Relaxed structures: Fe2Ni

Biaxial strain was applied to Fe2Ni in the (0001) plane. Positive strain is tensile. Indices refer to the conventional cell of the ordered crystal (P-3m1). On the cubic axes of the simpler crystal in which Fe and Ni aren't told apart, (0001) is of the type {111}. The atoms and the rest of the lattice relaxed, so that the only stress is the imposed one.

Fe2Ni (P-3m1), -2% biaxial strain in the (0001) plane, spin-polarized, relaxed in PBE (VASP):
{"group": "P-3m1", "cell": {"a": 2.471, "c": 6.339}, "sites": [["Fe", "2d", "1/3", "2/3", 0.3283], ["Ni", "1a", 0, 0, 0]]}

Fe2Ni (P-3m1), -1% biaxial strain in the (0001) plane, spin-polarized, relaxed in PBE (VASP):
{"group": "P-3m1", "cell": {"a": 2.496, "c": 6.306}, "sites": [["Fe", "2d", "1/3", "2/3", 0.3283], ["Ni", "1a", 0, 0, 0]]}

Fe2Ni (P-3m1), +1% biaxial strain in the (0001) plane, spin-polarized, relaxed in PBE (VASP):
{"group": "P-3m1", "cell": {"a": 2.547, "c": 6.236}, "sites": [["Fe", "2d", "1/3", "2/3", 0.3281], ["Ni", "1a", 0, 0, 0]]}

Fe2Ni (P-3m1), +2% biaxial strain in the (0001) plane, spin-polarized, relaxed in PBE (VASP):
{"group": "P-3m1", "cell": {"a": 2.572, "c": 6.196}, "sites": [["Fe", "2d", "1/3", "2/3", 0.3281], ["Ni", "1a", 0, 0, 0]]}

Fe2Ni (P-3m1), +2% biaxial strain in the (0001) plane, other dimensions held, spin-polarized, relaxed in PBE (VASP):
{"group": "P-3m1", "cell": {"a": 2.572, "c": 6.272}, "sites": [["Fe", "2d", "1/3", "2/3", 0.328], ["Ni", "1a", 0, 0, 0]]}
